Relaxed structures: Ag2CdTl

A uniaxial stress strained Ag2CdTl along [100]. Positive strain is tensile. Indices refer to the conventional cell of the ordered crystal (Pmm2). The atoms and the rest of the lattice relaxed, so that the only stress is the imposed one.

Ag2CdTl (Pmm2), -1% uniaxial strain along [100], relaxed in PBE (VASP):
{"group": "Pmm2", "cell": {"a": 3.248, "b": 4.862, "c": 5.403}, "sites": [["Ag", "1c", 0.5, 0, 0.844], ["Ag", "1d", 0.5, 0.5, 0.1713], ["Cd", "1a", 0, 0, 0.3063], ["Tl", "1b", 0, 0.5, 0.6784]]}

Ag2CdTl (Pmm2), -2% uniaxial strain along [100], relaxed in PBE (VASP):
{"group": "Pmm2", "cell": {"a": 3.215, "b": 4.866, "c": 5.427}, "sites": [["Ag", "1c", 0.5, 0, 0.8452], ["Ag", "1d", 0.5, 0.5, 0.1703], ["Cd", "1a", 0, 0, 0.3076], ["Tl", "1b", 0, 0.5, 0.6769]]}

Ag2CdTl (Pmm2), -3% uniaxial strain along [100], relaxed in PBE (VASP):
{"group": "Pmm2", "cell": {"a": 3.182, "b": 4.87, "c": 5.453}, "sites": [["Ag", "1c", 0.5, 0, 0.8465], ["Ag", "1d", 0.5, 0.5, 0.1692], ["Cd", "1a", 0, 0, 0.3088], ["Tl", "1b", 0, 0.5, 0.6755]]}

Ag2CdTl (Pmm2), -3% uniaxial strain along [100], other dimensions held, relaxed in PBE (VASP):
{"group": "Pmm2", "cell": {"a": 3.182, "b": 4.861, "c": 5.373}, "sites": [["Ag", "1c", 0.5, 0, 0.8433], ["Ag", "1d", 0.5, 0.5, 0.1705], ["Cd", "1a", 0, 0, 0.3095], ["Tl", "1b", 0, 0.5, 0.6767]]}
